Relaxed structures: GaBP2

Superlattices of GaBP2 and AlBP2 were built with (0001) interfaces. Each has n planes of Ga and then n of Al, and n was varied. Each stands free: its atoms and lattice relaxed, so the two kinds of layer share one in-plane lattice. The two pure crystals are given unstrained, in the same structure.

AlGaB2P4 (P3m1), 2 + 2 superlattice, relaxed in PBEsol (VASP):
{"group": "P3m1", "cell": {"a": 3.488, "c": 23.797}, "sites": [["Al", "1a", 0, 0, 0.0007], ["Al", "1a", 0, 0, 0.2525], ["B", "1b", "1/3", "2/3", 0.1261], ["B", "1b", "1/3", "2/3", 0.378], ["B", "1b", "1/3", "2/3", 0.6261], ["B", "1b", "1/3", "2/3", 0.8742], ["Ga", "1a", 0, 0, 0.5027], ["Ga", "1a", 0, 0, 0.7509], ["P", "1a", 0, 0, 0.1005], ["P", "1a", 0, 0, 0.3522], ["P", "1a", 0, 0, 0.6007], ["P", "1a", 0, 0, 0.8489], ["P", "1b", "1/3", "2/3", 0.2092], ["P", "1b", "1/3", "2/3", 0.4609], ["P", "1b", "1/3", "2/3", 0.7091], ["P", "1b", "1/3", "2/3", 0.9574]]}
